Relaxed structures: MgSnGe2O4

Hydrostatic pressure was applied to MgSnGe2O4. The atoms and the lattice relaxed at each pressure.

MgSnGe2O4 (I4mm), unstable to distortion according to a learned potential, relaxed in LDA (SIESTA):
{"group": "I4mm", "cell": {"a": 3.683, "c": 17.401}, "sites": [["Ge", "2a", 0, 0, 0.5713], ["Ge", "2a", 0, 0, 0.8235], ["Mg", "2a", 0, 0, 0.4122], ["O", "4b", 0, 0.5, 0.1228], ["O", "4b", 0, 0.5, 0.3749], ["Sn", "2a", 0, 0, 0.1976]]}

MgSnGe2O4 (I4mm), at 0.5 GPa, relaxed in rev-vdW-DF2 (VASP):
{"group": "I4mm", "cell": {"a": 3.724, "c": 17.695}, "sites": [["Ge", "2a", 0, 0, 0.5705], ["Ge", "2a", 0, 0, 0.8259], ["Mg", "2a", 0, 0, 0.4121], ["O", "4b", 0, 0.5, 0.1215], ["O", "4b", 0, 0.5, 0.3766], ["Sn", "2a", 0, 0, 0.1951]]}

MgSnGe2O4 (I4mm), at 0.5 GPa, relaxed in LDA (SIESTA):
{"group": "I4mm", "cell": {"a": 3.678, "c": 17.32}, "sites": [["Ge", "2a", 0, 0, 0.5712], ["Ge", "2a", 0, 0, 0.8232], ["Mg", "2a", 0, 0, 0.4124], ["O", "4b", 0, 0.5, 0.1228], ["O", "4b", 0, 0.5, 0.3748], ["Sn", "2a", 0, 0, 0.1981]]}

MgSnGe2O4 (I4mm), at 1 GPa, relaxed in rev-vdW-DF2 (VASP):
{"group": "I4mm", "cell": {"a": 3.717, "c": 17.589}, "sites": [["Ge", "2a", 0, 0, 0.5704], ["Ge", "2a", 0, 0, 0.8254], ["Mg", "2a", 0, 0, 0.4123], ["O", "4b", 0, 0.5, 0.1216], ["O", "4b", 0, 0.5, 0.3764], ["Sn", "2a", 0, 0, 0.1958]]}

MgSnGe2O4 (I4mm), at 1 GPa, relaxed in LDA (SIESTA):
{"group": "I4mm", "cell": {"a": 3.672, "c": 17.245}, "sites": [["Ge", "2a", 0, 0, 0.5711], ["Ge", "2a", 0, 0, 0.8229], ["Mg", "2a", 0, 0, 0.4126], ["O", "4b", 0, 0.5, 0.1228], ["O", "4b", 0, 0.5, 0.3747], ["Sn", "2a", 0, 0, 0.1984]]}

MgSnGe2O4 (I4mm), at 1.5 GPa, relaxed in rev-vdW-DF2 (VASP):
{"group": "I4mm", "cell": {"a": 3.711, "c": 17.493}, "sites": [["Ge", "2a", 0, 0, 0.5704], ["Ge", "2a", 0, 0, 0.825], ["Mg", "2a", 0, 0, 0.4125], ["O", "4b", 0, 0.5, 0.1217], ["O", "4b", 0, 0.5, 0.3762], ["Sn", "2a", 0, 0, 0.1963]]}

MgSnGe2O4 (I4mm), at 1.5 GPa, relaxed in LDA (SIESTA):
{"group": "I4mm", "cell": {"a": 3.667, "c": 17.173}, "sites": [["Ge", "2a", 0, 0, 0.571], ["Ge", "2a", 0, 0, 0.8226], ["Mg", "2a", 0, 0, 0.4128], ["O", "4b", 0, 0.5, 0.1228], ["O", "4b", 0, 0.5, 0.3746], ["Sn", "2a", 0, 0, 0.1988]]}

MgSnGe2O4 (I4mm), at 2 GPa, relaxed in rev-vdW-DF2 (VASP):
{"group": "I4mm", "cell": {"a": 3.705, "c": 17.406}, "sites": [["Ge", "2a", 0, 0, 0.5703], ["Ge", "2a", 0, 0, 0.8246], ["Mg", "2a", 0, 0, 0.4126], ["O", "4b", 0, 0.5, 0.1218], ["O", "4b", 0, 0.5, 0.376], ["Sn", "2a", 0, 0, 0.1969]]}

MgSnGe2O4 (I4mm), at 2 GPa, relaxed in LDA (SIESTA):
{"group": "I4mm", "cell": {"a": 3.662, "c": 17.103}, "sites": [["Ge", "2a", 0, 0, 0.5709], ["Ge", "2a", 0, 0, 0.8224], ["Mg", "2a", 0, 0, 0.413], ["O", "4b", 0, 0.5, 0.1228], ["O", "4b", 0, 0.5, 0.3745], ["Sn", "2a", 0, 0, 0.1992]]}
